Relaxed structures: ZnO

A uniaxial stress strained ZnO along [110]. Positive strain is tensile. The atoms and the rest of the lattice relaxed, so that the only stress is the imposed one.

ZnO (F-43m), relaxed in optB86b-vdW (VASP):
{"group": "F-43m", "cell": {"a": 4.589}, "sites": [["O", "4c", 0.25, 0.25, 0.25], ["Zn", "4a", 0, 0, 0]]}

ZnO (F-43m), -0.8% uniaxial strain along [110], relaxed in HSE06 (our DFT code):
{"group": "Imm2", "cell": {"a": 3.206, "b": 3.228, "c": 4.601}, "sites": [["O", "2b", 0, 0.5, 0.7508], ["Zn", "2a", 0, 0, 0.9992]]}

ZnO (F-43m), -0.8% uniaxial strain along [110], relaxed in PBEsol (Quantum ESPRESSO):
{"group": "Imm2", "cell": {"a": 3.192, "b": 3.214, "c": 4.582}, "sites": [["O", "2b", 0, 0.5, 0.7508], ["Zn", "2a", 0, 0, 0.9992]]}

ZnO (F-43m), -0.8% uniaxial strain along [110], relaxed in r2SCAN (our DFT code):
{"group": "Imm2", "cell": {"a": 3.194, "b": 3.216, "c": 4.585}, "sites": [["O", "2b", 0, 0.5, 0.7508], ["Zn", "2a", 0, 0, 0.9992]]}

ZnO (F-43m), -0.8% uniaxial strain along [110], relaxed in optB86b-vdW (VASP):
{"group": "Imm2", "cell": {"a": 3.219, "b": 3.241, "c": 4.621}, "sites": [["O", "2b", 0, 0.5, 0.7508], ["Zn", "2a", 0, 0, 0.9992]]}

ZnO (F-43m), -0.8% uniaxial strain along [110], relaxed in r2SCAN+rVV10 (VASP):
{"group": "Imm2", "cell": {"a": 3.191, "b": 3.215, "c": 4.579}, "sites": [["O", "2b", 0, 0.5, 0.751], ["Zn", "2a", 0, 0, 0.999]]}

ZnO (F-43m), -0.8% uniaxial strain along [110], relaxed in mBEEF (VASP):
{"group": "Imm2", "cell": {"a": 3.22, "b": 3.263, "c": 4.638}, "sites": [["O", "2b", 0, 0.5, 0.2466], ["Zn", "2a", 0, 0, 0.0034]]}

ZnO (F-43m), -0.8% uniaxial strain along [110], relaxed in LDA (CP2K):
{"group": "Imm2", "cell": {"a": 3.167, "b": 3.189, "c": 4.547}, "sites": [["O", "2b", 0, 0.5, 0.7508], ["Zn", "2a", 0, 0, 0.9992]]}

ZnO (F-43m), -1.6% uniaxial strain along [110], relaxed in HSE06 (our DFT code):
{"group": "Imm2", "cell": {"a": 3.18, "b": 3.225, "c": 4.63}, "sites": [["O", "2b", 0, 0.5, 0.7515], ["Zn", "2a", 0, 0, 0.9985]]}

ZnO (F-43m), -1.6% uniaxial strain along [110], relaxed in PBEsol (Quantum ESPRESSO):
{"group": "Imm2", "cell": {"a": 3.166, "b": 3.211, "c": 4.613}, "sites": [["O", "2b", 0, 0.5, 0.7517], ["Zn", "2a", 0, 0, 0.9983]]}

ZnO (F-43m), -1.6% uniaxial strain along [110], relaxed in r2SCAN (our DFT code):
{"group": "Imm2", "cell": {"a": 3.168, "b": 3.213, "c": 4.615}, "sites": [["O", "2b", 0, 0.5, 0.7516], ["Zn", "2a", 0, 0, 0.9984]]}

ZnO (F-43m), -1.6% uniaxial strain along [110], relaxed in optB86b-vdW (VASP):
{"group": "Imm2", "cell": {"a": 3.193, "b": 3.238, "c": 4.652}, "sites": [["O", "2b", 0, 0.5, 0.7516], ["Zn", "2a", 0, 0, 0.9984]]}

ZnO (F-43m), -1.6% uniaxial strain along [110], relaxed in r2SCAN+rVV10 (VASP):
{"group": "Imm2", "cell": {"a": 3.165, "b": 3.213, "c": 4.611}, "sites": [["O", "2b", 0, 0.5, 0.7519], ["Zn", "2a", 0, 0, 0.9981]]}

ZnO (F-43m), -1.6% uniaxial strain along [110], relaxed in mBEEF (VASP):
{"group": "Imm2", "cell": {"a": 3.194, "b": 3.267, "c": 4.654}, "sites": [["O", "2b", 0, 0.5, 0.2458], ["Zn", "2a", 0, 0, 0.0042]]}

ZnO (F-43m), -1.6% uniaxial strain along [110], relaxed in LDA (CP2K):
{"group": "Imm2", "cell": {"a": 3.141, "b": 3.186, "c": 4.578}, "sites": [["O", "2b", 0, 0.5, 0.7517], ["Zn", "2a", 0, 0, 0.9983]]}

ZnO (F-43m), -2.4% uniaxial strain along [110], relaxed in HSE06 (our DFT code):
{"group": "Imm2", "cell": {"a": 3.154, "b": 3.222, "c": 4.659}, "sites": [["O", "2b", 0, 0.5, 0.7523], ["Zn", "2a", 0, 0, 0.9977]]}

ZnO (F-43m), -2.4% uniaxial strain along [110], relaxed in optB86b-vdW (VASP):
{"group": "Imm2", "cell": {"a": 3.167, "b": 3.235, "c": 4.682}, "sites": [["O", "2b", 0, 0.5, 0.7524], ["Zn", "2a", 0, 0, 0.9976]]}

ZnO (F-43m), -2.4% uniaxial strain along [110], relaxed in r2SCAN+rVV10 (VASP):
{"group": "Imm2", "cell": {"a": 3.139, "b": 3.21, "c": 4.641}, "sites": [["O", "2b", 0, 0.5, 0.7528], ["Zn", "2a", 0, 0, 0.9972]]}

ZnO (F-43m), -2.4% uniaxial strain along [110], relaxed in mBEEF (VASP):
{"group": "Imm2", "cell": {"a": 3.168, "b": 3.269, "c": 4.668}, "sites": [["O", "2b", 0, 0.5, 0.2455], ["Zn", "2a", 0, 0, 0.0045]]}

ZnO (F-43m), -2.4% uniaxial strain along [110], relaxed in LDA (CP2K):
{"group": "Imm2", "cell": {"a": 3.116, "b": 3.184, "c": 4.607}, "sites": [["O", "2b", 0, 0.5, 0.7525], ["Zn", "2a", 0, 0, 0.9975]]}

ZnO (F-43m), -2.4% uniaxial strain along [110], other dimensions held, relaxed in HSE06 (our DFT code):
{"group": "Imm2", "cell": {"a": 3.154, "b": 3.232, "c": 4.57}, "sites": [["O", "2b", 0, 0.5, 0.2472], ["Zn", "2a", 0, 0, 0.0028]]}

ZnO (F-43m), -2.4% uniaxial strain along [110], other dimensions held, relaxed in optB86b-vdW (VASP):
{"group": "Imm2", "cell": {"a": 3.167, "b": 3.245, "c": 4.589}, "sites": [["O", "2b", 0, 0.5, 0.247], ["Zn", "2a", 0, 0, 0.003]]}

ZnO (F-43m), -2.4% uniaxial strain along [110], other dimensions held, relaxed in mBEEF (VASP):
{"group": "Imm2", "cell": {"a": 3.168, "b": 3.246, "c": 4.59}, "sites": [["O", "2b", 0, 0.5, 0.2467], ["Zn", "2a", 0, 0, 0.0033]]}
